Relaxed structures: Rh8Co

In Rh8Co at 4 GPa, every Co atom was replaced by Fe, Ni or Ir. Each began in the structure of Rh8Co, and the atoms and the lattice relaxed at 4 GPa within its symmetry.

Rh8Co (I4/mmm), at 4 GPa, spin-polarized, relaxed in r2SCAN (VASP):
{"group": "I4/mmm", "cell": {"a": 7.985, "c": 3.766}, "sites": [["Co", "2a", 0, 0, 0], ["Rh", "8h", 0.1644, 0.1644, 0.5], ["Rh", "8i", 0, 0.3311, 0]]}

Rh8Co (I4/mmm), at 4 GPa, spin-polarized, relaxed in PBEsol (VASP):
{"group": "I4/mmm", "cell": {"a": 7.919, "c": 3.73}, "sites": [["Co", "2a", 0, 0, 0], ["Rh", "8h", 0.1645, 0.1645, 0.5], ["Rh", "8i", 0, 0.3314, 0]]}

Rh8Fe (I4/mmm), at 4 GPa, spin-polarized, relaxed in r2SCAN (VASP):
{"group": "I4/mmm", "cell": {"a": 8.009, "c": 3.773}, "sites": [["Fe", "2a", 0, 0, 0], ["Rh", "8h", 0.1651, 0.1651, 0.5], ["Rh", "8i", 0, 0.3322, 0]]}

Rh8Fe (I4/mmm), at 4 GPa, spin-polarized, relaxed in PBEsol (VASP):
{"group": "I4/mmm", "cell": {"a": 7.936, "c": 3.739}, "sites": [["Fe", "2a", 0, 0, 0], ["Rh", "8h", 0.1644, 0.1644, 0.5], ["Rh", "8i", 0, 0.3316, 0]]}

Rh8Ni (I4/mmm), at 4 GPa, relaxed in r2SCAN (VASP):
{"group": "I4/mmm", "cell": {"a": 7.973, "c": 3.758}, "sites": [["Ni", "2a", 0, 0, 0], ["Rh", "8h", 0.1657, 0.1657, 0.5], ["Rh", "8i", 0, 0.3325, 0]]}

Rh8Ni (I4/mmm), at 4 GPa, relaxed in PBEsol (VASP):
{"group": "I4/mmm", "cell": {"a": 7.923, "c": 3.735}, "sites": [["Ni", "2a", 0, 0, 0], ["Rh", "8h", 0.1659, 0.1659, 0.5], ["Rh", "8i", 0, 0.3326, 0]]}

Rh8Ir (I4/mmm), at 4 GPa, relaxed in r2SCAN (VASP):
{"group": "I4/mmm", "cell": {"a": 8.047, "c": 3.793}, "sites": [["Ir", "2a", 0, 0, 0], ["Rh", "8h", 0.1656, 0.1656, 0.5], ["Rh", "8i", 0, 0.3328, 0]]}

Rh8Ir (I4/mmm), at 4 GPa, relaxed in PBEsol (VASP):
{"group": "I4/mmm", "cell": {"a": 7.995, "c": 3.769}, "sites": [["Ir", "2a", 0, 0, 0], ["Rh", "8h", 0.1657, 0.1657, 0.5], ["Rh", "8i", 0, 0.3329, 0]]}
